Relaxed structures: TaMoC2

One point defect at a time was put into TaMoC2: Mo vacancy; Ta vacancy. The perfect cell has 36 atoms. Its lattice was held, and the atoms relaxed.

A neutral Ta vacancy in TaMoC2 (P-6m2), 36-atom cell, relaxed in r2SCAN (VASP):
{"group": "R3m", "cell": {"a": 8.929, "c": 17.099}, "sites": [["C", "9b", 0.0954, 0.5477, 0.411], ["C", "9b", 0.0984, 0.5492, 0.589], ["C", "9b", 0.1087, 0.5543, 0.9173], ["C", "9b", 0.1099, 0.5549, 0.7464], ["C", "9b", 0.1099, 0.2198, 0.5874], ["C", "9b", 0.1104, 0.2207, 0.4146], ["Mo", "3a", 0, 0, 0.3338], ["Mo", "3a", 0, 0, 0.6713], ["Mo", "3a", 0, 0, 0.9944], ["Mo", "18c", 0.0007, 0.3321, 0.3335], ["Ta", "3a", 0, 0, 0.1647], ["Ta", "3a", 0, 0, 0.5025], ["Ta", "18c", 0.003, 0.3438, 0.5003]]}
